Relaxed structures: La2CuO4

In La2CuO4, one Cu atom in 4 was replaced by Nb, Hf or Ir. All runs used one cell of 28 atoms, in which the atoms and the lattice relaxed.

La2CuO4 (Cmce), relaxed in HSE12s:
{"group": "Cmce", "cell": {"a": 5.288, "b": 13.065, "c": 5.456}, "sites": [["Cu", "4a", 0, 0, 0], ["La", "8f", 0, 0.1388, 0.4871], ["O", "8e", 0.25, 0.0099, 0.75], ["O", "8f", 0, 0.1861, 0.0569]]}

Nb substituting for Cu in La2CuO4 (Cmce), 1 in 4, relaxed in r2SCAN:
28
Lattice="3.0582 -6.6279 0.2332 6.1643 -0.1867 5.9325 -5.4774 0.0581 5.2891" pbc="T T T"
Cu 0 0 0
O 4.694 -5.829 2.246
O 2.485 -1.893 2.155
La 0.061 -1.724 2.294
La 2.724 -4.52 2.584
Cu -2.739 0.029 2.645
O 0.239 -3.936 2.95
Nb 3.082 -0.093 2.966
O -1.078 -0.067 3.591
O -3.946 -0.578 4.576
O 1.913 -0.375 4.575
O 2.888 -3.988 4.852
La -2.063 -1.691 5.209
O -1.837 -3.956 5.328
La 0.544 -4.696 5.49
Cu 0.343 -0.064 5.611
La 3.201 -2.06 5.964
O 5.582 -2.801 6.127
La 5.808 -5.066 6.246
O 0.857 -2.769 6.603
O 1.833 -6.381 6.88
O 7.691 -6.178 6.879
O 4.824 -6.689 7.864
O 3.506 -2.82 8.505
La 1.022 -2.237 8.87
La 3.684 -5.032 9.161
O -0.949 -0.928 9.209
O 1.26 -4.863 9.299

Nb substituting for Cu in La2CuO4 (Cmce), 1 in 4, relaxed in PBEsol:
28
Lattice="3.0638 -6.5868 0.2353 6.1278 -0.2114 5.8801 -5.4371 0.0774 5.2345" pbc="T T T"
Cu 0 0 0
O 2.473 -1.899 2.124
O 4.682 -5.801 2.223
La 0.072 -1.712 2.272
La 2.723 -4.496 2.548
Cu -2.719 0.039 2.617
O 0.244 -3.925 2.889
Nb 3.064 -0.106 2.94
O -1.056 -0.05 3.545
O -3.903 -0.556 4.542
O 1.895 -0.388 4.539
O 2.86 -3.956 4.795
La -2.037 -1.671 5.144
O -1.794 -3.924 5.277
La 0.563 -4.67 5.431
Cu 0.345 -0.067 5.557
La 3.191 -2.051 5.919
O 5.548 -2.797 6.073
La 5.791 -5.05 6.206
O 0.895 -2.765 6.555
O 1.859 -6.332 6.811
O 7.657 -6.165 6.808
O 4.811 -6.671 7.805
O 3.511 -2.796 8.461
La 1.032 -2.225 8.802
La 3.682 -5.009 9.078
O -0.928 -0.92 9.127
O 1.282 -4.822 9.226

Nb substituting for Cu in La2CuO4 (Cmce), 1 in 4, relaxed in HSE06:
28
Lattice="2.9888 -6.4625 0.0895 6.0207 -0.0523 6.0118 -5.5316 0.0983 5.5512" pbc="T T T"
Cu 0 0 0
O 4.544 -5.572 2.186
O 2.342 -1.822 2.22
La -0.109 -1.678 2.436
La 2.576 -4.412 2.771
Cu -2.766 0.049 2.776
Nb 3.01 -0.026 3.006
O 0.15 -3.882 3.153
O -1.096 -0.13 3.937
O -4.079 -0.319 4.516
O 1.944 -0.253 4.651
O 2.768 -3.891 4.98
O -2.003 -3.743 5.342
La -2.318 -1.533 5.498
La 0.334 -4.465 5.633
Cu 0.245 0.023 5.782
La 3.144 -1.951 6.019
La 5.796 -4.884 6.154
O 5.481 -2.673 6.31
O 0.71 -2.526 6.672
O 1.534 -6.164 7.001
O 7.556 -6.098 7.136
O 4.574 -6.286 7.716
O 3.328 -2.535 8.5
La 0.902 -2.005 8.882
La 3.587 -4.738 9.217
O 1.136 -4.595 9.432
O -1.067 -0.844 9.467

Nb substituting for Cu in La2CuO4 (Cmce), 1 in 4, relaxed in HSE12s:
28
Lattice="2.9647 -6.4032 0.0338 5.8762 -0.0478 5.9359 -5.5807 0.1038 5.6682" pbc="T T T"
Cu 0 0 0
O 4.347 -5.689 2.117
O 2.384 -1.874 2.241
La -0.094 -1.62 2.504
La 2.517 -4.388 2.823
Cu -2.79 0.052 2.834
Nb 2.938 -0.024 2.968
O 0.137 -3.865 3.193
O -1.116 -0.157 4.071
O -4.1 -0.252 4.562
O 1.931 -0.293 4.611
O 2.785 -3.892 5.03
O -2.115 -3.749 5.323
La 0.203 -4.443 5.607
La -2.384 -1.544 5.585
Cu 0.148 0.028 5.802
La 3.057 -1.904 6.031
La 5.644 -4.803 6.052
O 5.375 -2.599 6.315
O 0.475 -2.455 6.608
O 1.329 -6.054 7.027
O 7.36 -6.095 7.076
O 4.377 -6.191 7.567
O 3.124 -2.482 8.445
La 0.743 -1.959 8.815
La 3.354 -4.727 9.134
O 0.876 -4.473 9.396
O -1.087 -0.659 9.521

Hf substituting for Cu in La2CuO4 (Cmce), 1 in 4, relaxed in r2SCAN:
28
Lattice="2.8614 -6.4713 0.035 5.7371 -0.0239 5.8727 -5.4872 0.0646 5.6324" pbc="T T T"
Cu 0 0 0
O 4.133 -5.867 1.853
O 2.424 -2.006 2.294
La -0.063 -1.646 2.575
Cu -2.744 0.032 2.816
La 2.512 -4.462 2.854
Hf 2.869 -0.012 2.936
O 0.089 -3.905 3.229
O -1.172 -0.059 4.069
O -3.955 -0.196 4.437
O 1.697 -0.281 4.592
O 3.117 -3.915 5.059
O -2.382 -3.971 5.303
La 0.042 -4.635 5.592
La -2.357 -1.726 5.624
Cu 0.125 0.02 5.753
La 5.469 -4.705 5.916
La 3.069 -1.796 5.948
O 5.494 -2.46 6.237
O -0.006 -2.515 6.481
O 1.414 -6.15 6.948
O 7.067 -6.235 7.103
O 4.283 -6.372 7.471
O 3.023 -2.526 8.311
La 0.599 -1.969 8.686
La 3.175 -4.785 8.965
O 0.687 -4.424 9.246
O -1.021 -0.563 9.687

Hf substituting for Cu in La2CuO4 (Cmce), 1 in 4, relaxed in PBEsol:
28
Lattice="2.8453 -6.4183 0.0318 5.689 -0.028 5.8311 -5.4482 0.0702 5.5994" pbc="T T T"
Cu 0 0 0
O 4.097 -5.814 1.828
O 2.392 -2 2.272
La -0.069 -1.627 2.562
La 2.485 -4.424 2.839
Cu -2.724 0.035 2.8
Hf 2.845 -0.014 2.916
O 0.084 -3.871 3.21
O -1.164 -0.044 4.048
O -3.923 -0.199 4.41
O 1.674 -0.281 4.564
O 3.124 -3.884 5.024
O -2.353 -3.948 5.262
La 0.029 -4.604 5.552
La -2.328 -1.714 5.596
Cu 0.12 0.021 5.715
La 5.414 -4.662 5.867
La 3.057 -1.772 5.91
O 5.439 -2.429 6.2
O -0.038 -2.492 6.438
O 1.412 -6.095 6.899
O 7.009 -6.177 7.052
O 4.25 -6.332 7.414
O 3.002 -2.505 8.252
La 0.601 -1.952 8.624
La 3.155 -4.749 8.9
O 0.694 -4.376 9.19
O -1.011 -0.562 9.634

Hf substituting for Cu in La2CuO4 (Cmce), 1 in 4, relaxed in HSE06:
28
Lattice="2.8822 -6.4206 0.0091 5.809 0.0134 5.9117 -5.5514 0.076 5.6658" pbc="T T T"
Cu 0 0 0
O 4.155 -5.772 1.907
O 2.41 -1.967 2.286
La -0.036 -1.622 2.584
Cu -2.776 0.038 2.833
La 2.516 -4.408 2.912
Hf 2.905 0.007 2.956
O 0.139 -3.837 3.311
O -1.176 -0.092 4.088
O -3.994 -0.188 4.455
O 1.78 -0.273 4.651
O 3.259 -3.864 5.039
O -2.396 -3.908 5.26
La -0.058 -4.565 5.621
La -2.386 -1.677 5.668
Cu 0.129 0.045 5.789
La 5.525 -4.654 5.918
La 3.198 -1.766 5.966
O 5.536 -2.423 6.327
O -0.12 -2.468 6.547
O 1.36 -6.059 6.935
O 7.134 -6.143 7.132
O 4.316 -6.239 7.498
O 3.001 -2.494 8.275
La 0.624 -1.923 8.674
La 3.176 -4.71 9.002
O 0.73 -4.364 9.301
O -1.016 -0.56 9.68

Hf substituting for Cu in La2CuO4 (Cmce), 1 in 4, relaxed in HSE12s:
28
Lattice="2.884 -6.3937 0.0089 5.7894 0.0031 5.8762 -5.5653 0.0713 5.6636" pbc="T T T"
Cu 0 0 0
O 4.15 -5.767 1.885
O 2.415 -1.97 2.272
La -0.037 -1.614 2.588
Cu -2.783 0.036 2.832
La 2.511 -4.397 2.892
Hf 2.895 0.002 2.938
O 0.132 -3.833 3.294
O -1.197 -0.096 4.079
O -4 -0.198 4.434
O 1.768 -0.284 4.619
O 3.236 -3.865 5.032
O -2.4 -3.912 5.254
La -0.06 -4.556 5.602
La -2.393 -1.679 5.653
Cu 0.112 0.037 5.77
La 5.501 -4.64 5.896
La 3.168 -1.763 5.947
O 5.508 -2.407 6.295
O -0.128 -2.454 6.517
O 1.34 -6.036 6.93
O 7.108 -6.121 7.115
O 4.305 -6.223 7.469
O 2.976 -2.487 8.255
La 0.597 -1.922 8.657
La 3.145 -4.706 8.961
O 0.693 -4.35 9.277
O -1.042 -0.552 9.664

Ir substituting for Cu in La2CuO4 (Cmce), 1 in 4, relaxed in r2SCAN:
28
Lattice="2.7297 -6.4535 0.0529 5.4272 -0.0576 5.6775 -5.383 -0.0134 5.6346" pbc="T T T"
Cu 0 0 0
O 3.947 -6.136 1.553
O 2.688 -2.127 2.535
La 0.043 -1.709 2.728
Cu -2.692 -0.007 2.817
Ir 2.714 -0.029 2.839
La 2.599 -4.583 2.929
O 0.155 -3.961 3.223
O -1.255 -0.115 4.125
O -3.948 -0.155 4.279
O 1.482 -0.406 4.424
O 2.951 -4.068 5.189
O -2.693 -4.03 5.297
La -0.063 -4.671 5.557
La 5.392 -4.752 5.663
La -2.618 -1.772 5.702
Cu 0.022 -0.035 5.656
La 2.837 -1.853 5.808
O 5.467 -2.494 6.068
O -0.177 -2.456 6.176
O 1.292 -6.118 6.941
O 6.722 -6.37 7.086
O 4.029 -6.41 7.24
O 2.618 -2.563 8.142
La 0.175 -1.941 8.436
La 2.731 -4.816 8.637
O 0.085 -4.397 8.83
O -1.173 -0.389 9.812

Ir substituting for Cu in La2CuO4 (Cmce), 1 in 4, relaxed in PBEsol:
28
Lattice="2.7174 -6.4113 0.0581 5.3809 -0.0712 5.6504 -5.3293 -0.0056 5.6003" pbc="T T T"
Cu 0 0 0
O 3.9 -6.075 1.58
O 2.644 -2.114 2.534
La 0.048 -1.687 2.718
Cu -2.665 -0.003 2.8
Ir 2.69 -0.036 2.825
La 2.561 -4.537 2.92
O 0.158 -3.931 3.219
O -1.227 -0.097 4.097
O -3.899 -0.159 4.265
O 1.5 -0.429 4.422
O 2.979 -4.054 5.16
O -2.66 -4.004 5.256
La -0.083 -4.633 5.522
La 5.355 -4.736 5.624
Cu 0.026 -0.038 5.625
La -2.586 -1.752 5.684
La 2.852 -1.855 5.786
O 5.429 -2.485 6.052
O -0.21 -2.434 6.149
O 1.269 -6.059 6.886
O 6.668 -6.329 7.044
O 3.996 -6.391 7.211
O 2.611 -2.557 8.089
La 0.208 -1.951 8.389
La 2.721 -4.801 8.591
O 0.125 -4.374 8.775
O -1.131 -0.413 9.729

Ir substituting for Cu in La2CuO4 (Cmce), 1 in 4, relaxed in HSE06:
28
Lattice="2.7338 -6.406 0.023 5.4665 -0.0176 5.6842 -5.4465 -0.0103 5.6645" pbc="T T T"
Cu 0 0 0
O 3.94 -6.043 1.574
O 2.653 -2.087 2.491
La 0.087 -1.671 2.729
Cu -2.723 -0.005 2.832
Ir 2.733 -0.009 2.842
La 2.574 -4.524 2.943
O 0.222 -3.893 3.304
O -1.302 -0.145 4.096
O -3.956 -0.16 4.265
O 1.513 -0.393 4.436
O 3.045 -4.005 5.148
O -2.697 -3.979 5.252
La 5.382 -4.689 5.64
La -0.158 -4.62 5.568
La -2.628 -1.745 5.732
Cu 0.01 -0.014 5.674
La 2.912 -1.814 5.804
O 5.451 -2.455 6.12
O -0.291 -2.429 6.224
O 1.241 -6.041 6.936
O 6.71 -6.274 7.107
O 4.055 -6.289 7.276
O 2.532 -2.541 8.068
La 0.18 -1.91 8.429
La 2.666 -4.763 8.643
O 0.1 -4.346 8.881
O -1.186 -0.391 9.798

Ir substituting for Cu in La2CuO4 (Cmce), 1 in 4, relaxed in HSE12s:
28
Lattice="2.7067 -6.3552 0.0131 5.436 0.0015 5.7041 -5.4197 -0.0127 5.6875" pbc="T T T"
Cu 0 0 0
O 3.941 -6.01 1.532
O 2.675 -2.071 2.492
La 0.08 -1.66 2.733
Cu -2.71 -0.006 2.844
Ir 2.718 0.001 2.852
La 2.593 -4.498 2.96
O 0.222 -3.867 3.317
O -1.343 -0.158 4.1
O -3.939 -0.153 4.22
O 1.475 -0.376 4.414
O 3.005 -3.962 5.171
O -2.706 -3.949 5.263
La -0.144 -4.586 5.58
La 5.361 -4.639 5.655
La -2.638 -1.728 5.75
Cu 0.008 -0.006 5.696
La 2.867 -1.78 5.825
O 5.429 -2.418 6.142
O -0.282 -2.404 6.233
O 1.248 -5.99 6.99
O 6.662 -6.213 7.185
O 4.066 -6.208 7.305
O 2.501 -2.5 8.088
La 0.131 -1.868 8.445
La 2.643 -4.706 8.671
O 0.048 -4.296 8.912
O -1.218 -0.357 9.872
